Relaxed structures: TiP2S6

In TiP2S6, every Ti atom was replaced by Zr or Hf. Each began in the structure of TiP2S6, and the atoms and the lattice relaxed within its symmetry.

ZrP2S6 (Fdd2), held on the lattice of TiP2S6, relaxed in PBEsol (GPAW):
{"group": "Fdd2", "cell": {"a": 7.789, "b": 11.314, "c": 21.021}, "sites": [["P", "16b", 0.1119, 0.0608, 0.5623], ["S", "16b", 0.0087, 0.2257, 0.5685], ["S", "16b", 0.0114, 0.2726, 0.7303], ["S", "16b", 0.0131, 0.2245, 0.3882], ["Zr", "8a", 0, 0, 0.399]]}
